Relaxed structures: Ga5Al2Sb7

In Ga5Al2Sb7, every Ga atom was replaced by B or In. Each began in the structure of Ga5Al2Sb7, and the atoms and the lattice relaxed within its symmetry.

B5Al2Sb7 (I-4m2), relaxed in PBEsol (VASP):
{"group": "I-4m2", "cell": {"a": 3.855, "c": 39.188}, "sites": [["Al", "4e", 0, 0, 0.2936], ["B", "2a", 0, 0, 0], ["B", "4e", 0, 0, 0.1295], ["B", "4e", 0, 0, 0.4353], ["Sb", "2d", 0, 0.5, 0.75], ["Sb", "4f", 0, 0.5, 0.0323], ["Sb", "4f", 0, 0.5, 0.162], ["Sb", "4f", 0, 0.5, 0.5971]]}

In5Al2Sb7 (I-4m2), relaxed in PBEsol (VASP):
{"group": "I-4m2", "cell": {"a": 4.543, "c": 44.813}, "sites": [["Al", "4e", 0, 0, 0.2829], ["In", "2a", 0, 0, 0], ["In", "4e", 0, 0, 0.1474], ["In", "4e", 0, 0, 0.4263], ["Sb", "2d", 0, 0.5, 0.75], ["Sb", "4f", 0, 0.5, 0.0369], ["Sb", "4f", 0, 0.5, 0.1846], ["Sb", "4f", 0, 0.5, 0.6106]]}

In5Al2Sb7 (I-4m2), held on the lattice of Ga5Al2Sb7, relaxed in r2SCAN (VASP):
{"group": "I-4m2", "cell": {"a": 4.354, "c": 42.953}, "sites": [["Al", "4e", 0, 0, 0.2826], ["In", "2a", 0, 0, 0], ["In", "4e", 0, 0, 0.1479], ["In", "4e", 0, 0, 0.426], ["Sb", "2d", 0, 0.5, 0.75], ["Sb", "4f", 0, 0.5, 0.037], ["Sb", "4f", 0, 0.5, 0.1852], ["Sb", "4f", 0, 0.5, 0.611]]}

In5Al2Sb7 (I-4m2), held on the lattice of Ga5Al2Sb7, relaxed in PBEsol (VASP):
{"group": "I-4m2", "cell": {"a": 4.342, "c": 42.77}, "sites": [["Al", "4e", 0, 0, 0.2827], ["In", "2a", 0, 0, 0], ["In", "4e", 0, 0, 0.1478], ["In", "4e", 0, 0, 0.4261], ["Sb", "2d", 0, 0.5, 0.75], ["Sb", "4f", 0, 0.5, 0.037], ["Sb", "4f", 0, 0.5, 0.1851], ["Sb", "4f", 0, 0.5, 0.6109]]}
